Monoclinic Cu4Sn2Te5S from first principles

Cu4Sn2Te5S was derived from Cu2ZrTe3 (C2/m) by replacing 16.7% of the Te by S in an ordered pattern, then replacing Zr by Sn.

Method
We optimised the atoms and lattice with plane-wave r2SCAN in VASP, keeping the symmetry. We then ran rev-vdW-DF2 (VASP) on the result. For comparison we relaxed it with PBEsol (GPAW) and the machine-learned potential MACE-MPA-0.

Computing times, on virtual CPUs of a shared Intel Xeon server
Method | k-points | One run
r2SCAN (VASP) | 7×4×7 | not given
PBEsol (GPAW) | 7×4×7 | 5.3 min on 8 CPUs
rev-vdW-DF2 (VASP) | 7×4×7 | not given
SCAN+rVV10 (VASP) | 7×4×7 | not given
HSE06 (VASP) | 4×3×4 | not given
MACE-MPA-0 | n/a | under 1 s on 1 CPU
One run is the wall time to compute the 12-atom cell from scratch, at fixed geometry with those k-points, plus any analysis of its bands, orbitals and charges, which differs between methods.

The formation energy's elemental references include the S8 molecule. The density of states is a broadened average over interpolated bands, and can be 20% or more from the value at the Fermi level itself.

Structure
The crystal is monoclinic (Cm). Its primitive cell in extended XYZ format, in Å:
12
Lattice="-4.0688 0 0 0 -1.4864 7.2392 2.0344 10.8485 -0.4975" pbc="T T T"
Cu 0 0.753 1.054
Cu -2.034 8.781 5.663
Cu 0 5.35 4.007
Cu -2.034 4.094 2.639
Sn 0 6.168 6.683
Sn -2.034 3.019 -0.056
S 0 0.205 6.111
Te -2.034 9.074 0.945
Te 0 5.171 1.413
Te -2.034 4.14 5.204
Te 0 7.973 4.303
Te -2.034 1.446 2.487

Properties
Method | Formation energy (eV/atom) | Volume per atom (Å³) | Bulk modulus (GPa) | Density of states within 0.4 eV of E_F (states/eV per atom)
r2SCAN | −0.104 | 26.38 | n/a | 0.56
PBEsol | −0.078 | 24.92 | n/a | 0.56
MACE-MPA-0 | −0.120 | 28.04 | 18 | n/a
rev-vdW-DF2 | n/a | n/a | n/a | 0.61

It has no band gap in r2SCAN, and the states at the Fermi level are mainly Te p and Cu d.

Stability
At 0 K, MACE-MPA-0 finds no imaginary vibration in a supercell of 24 atoms.